Crystal record: HfPdCuIn (F-43m)

The starting structure is a calculated one, made by putting other elements into a structure from the Materials Project or the Crystallography Open Database and relaxing it with the learned potential PET-OMat.

Method
We optimised the atoms and lattice with plane-wave r2SCAN in our DFT code, keeping the symmetry. For comparison we relaxed it with PBEsol (our DFT code).

Computing times, on virtual CPUs of a shared AMD EPYC server
Method | k-points | One run
r2SCAN (our DFT code) | 10×10×10 | 39 s on 1 CPU
PBEsol (our DFT code) | 10×10×10 | 27 s on 1 CPU
MS1 (VASP) | 10×10×10 | not given
r2SCAN+rVV10 (VASP) | 10×10×10 | not given
HSE06 (our DFT code) | 8×8×8 | 52 s on 4 CPUs
HISS (our DFT code) | 8×8×8 | 58 s on 4 CPUs
One run is the wall time to compute the 4-atom cell from scratch, at fixed geometry with those k-points, plus any analysis of its bands, orbitals and charges, which differs between methods.

The plasma energy is the unscreened one, from the bands' slopes on the Fermi surface, which was sampled on a fine grid of its own, and not on the k-mesh. It is not the plasmon's energy, which is shifted by transitions between bands. Among metals that have been measured, Drude fits to optical data mostly come within 10% of such values for simple and noble metals. They are up to about 40% lower for transition metals and their compounds, and lower still for strongly correlated ones. Spin-orbit coupling can matter with Hf: in tests on metals with 5d elements, it lowered the plasma energy by 5% typically and 17% at most. The resistivity is only the part that phonons cause in a perfect, ordered crystal, by the Boltzmann equation with harmonic phonons and no thermal expansion. ABINIT's is scaled to our DFT code's PBEsol plasma energy. In tests, half of 74 compounds measured 1.1 to 2 times r2SCAN's value, or 1.2 to 2.1 times PBEsol's, in part from their defects. A quarter measured more, carbides often several times as much, and a few about a third less than was computed. Spin-orbit coupling is left out, and can matter with Hf: in tests with Ta, W, Re, Ir and Pt, leaving it out put the resistivity 4 to 36% low.

Structure
The crystal is cubic (F-43m). Its primitive cell in fractional coordinates:
a, b, c = 4.566, 4.566, 4.566 Å; α, β, γ = 60°, 60°, 60°
Cu 0.25 0.25 0.25
Pd 0.75 0.75 0.75
In 0.5 0.5 0.5
Hf 0 0 0

Stability
At 0 K, r2SCAN finds no imaginary vibration in a supercell of 256 atoms.

Properties
Method | Formation energy (eV/atom) | Volume per atom (Å³) | Resistivity from phonons at 300 K (mean over directions), in μΩ cm | Drude plasma energy (mean over directions), in eV
r2SCAN | −0.482 | 16.83 | 24.2 | 4.29
PBEsol | −0.467 | 16.53 | 25.6 | 4.19

It has no band gap in r2SCAN. It has none in HSE06 or HISS either.